Computed properties of AgTeSe4 (P2/c)

The starting structure is a calculated one from the Alexandria database (agm003755745).

How was it computed?
Our DFT code relaxed the cell in PBEsol, with our DFT code's soft PAW datasets, plane waves to 420 eV, Gaussian smearing of 0.1 eV. That geometry also served for the hybrid HSE06 (our DFT code). A copy was also relaxed with the machine-learned potential PET-OMAD-S.

Computing times, on virtual CPUs of a shared AMD EPYC server
Method | k-points | One run
PBEsol (our DFT code) | 8×5×4 | 98 s on 1 CPU
r2SCAN (VASP) | 8×5×4 | not given
OFR2 (VASP) | 8×5×4 | not given
HSE06 (our DFT code) | 8×5×4 | 2 min on 12 CPUs
PET-OMAD-S | n/a | under 1 s on 1 CPU
One run is the wall time to compute the 12-atom cell from scratch, at fixed geometry with those k-points, plus any analysis of its bands, orbitals and charges, which differs between methods.

HSE06 tends to make a metal's bands too wide and its moments too large, so a GGA is often nearer to measurement. The density of states is a broadened average over interpolated bands, and can be 20% or more from the value at the Fermi level itself.

Where are the atoms?
The crystal is monoclinic (P2/c). Its primitive cell in fractional coordinates:
a, b, c = 4.883, 7.855, 8.783 Å; α, β, γ = 90°, 109.84°, 90°
Se 0.2204 0.0691 0.5718
Se 0.7796 0.9309 0.4282
Se 0.7796 0.0691 0.9282
Se 0.2204 0.9309 0.0718
Se 0.2491 0.4476 0.9949
Se 0.7509 0.5524 0.0051
Se 0.7509 0.4476 0.5051
Se 0.2491 0.5524 0.4949
Ag 0 0.2473 0.75
Ag 0 0.7527 0.25
Te 0.5 0.7879 0.75
Te 0.5 0.2121 0.25

What does the calculation predict?
Property | Method and value
Formation energy (eV/atom) | PBEsol gives 0.081, PET-OMAD-S gives 0.078
Volume per atom (Å³) | PBEsol gives 26.41, PET-OMAD-S gives 26.45
Bulk modulus (GPa) | PET-OMAD-S gives 41
Density of states within 0.4 eV of E_F (states/eV per atom) | PBEsol gives 0.44, HSE06 gives 0.33
Highest phonon at Γ (cm⁻¹) | PBEsol gives 254, PET-OMAD-S gives 235

It has no band gap in PBEsol, and the states at the Fermi level are mainly Se p. It has none in HSE06 either.

What is known of its stability?
At 0 K, PBEsol finds almost no stiffness against one strain. In PBEsol it is unstable against its elements.